Relaxed structures: PtSSe

In PtSSe, one Pt atom in 9 was replaced by Cr or Sn. All runs used one cell of 27 atoms, in which the atoms and the lattice relaxed.

PtSSe (P3m1), relaxed in rev-vdW-DF2 (VASP):
{"group": "P3m1", "cell": {"a": 3.685, "c": 4.908}, "sites": [["Pt", "1c", "2/3", "1/3", 0.009], ["S", "1a", 0, 0, 0.2524], ["Se", "1b", "1/3", "2/3", 0.7386]]}

Cr substituting for Pt in PtSSe (P3m1), 1 in 9, spin-polarized, relaxed in rev-vdW-DF2 (VASP):
{"group": "R3m", "cell": {"a": 10.999, "c": 14.847}, "sites": [["Cr", "3a", 0, 0, 0.1186], ["Pt", "3a", 0, 0, 0.4466], ["Pt", "3a", 0, 0, 0.7813], ["Pt", "18c", 0.0001, 0.3323, 0.114], ["S", "9b", 0.2193, 0.1097, 0.195], ["S", "9b", 0.2219, 0.4437, 0.194], ["S", "9b", 0.222, 0.4441, 0.5286], ["Se", "9b", 0.1087, 0.2173, 0.0237], ["Se", "9b", 0.1105, 0.5553, 0.0238], ["Se", "9b", 0.1107, 0.5553, 0.358]]}

Sn substituting for Pt in PtSSe (P3m1), 1 in 9, relaxed in rev-vdW-DF2 (VASP):
{"group": "R3m", "cell": {"a": 11.032, "c": 15.753}, "sites": [["Pt", "3a", 0, 0, 0.4465], ["Pt", "3a", 0, 0, 0.7807], ["Pt", "18c", 0.0012, 0.3335, 0.4471], ["S", "9b", 0.215, 0.4301, 0.8618], ["S", "9b", 0.2213, 0.1107, 0.5234], ["S", "9b", 0.2218, 0.1109, 0.8576], ["Se", "9b", 0.0994, 0.5497, 0.691], ["Se", "9b", 0.1107, 0.2215, 0.6955], ["Se", "9b", 0.1109, 0.5555, 0.0283], ["Sn", "3a", 0, 0, 0.118]]}
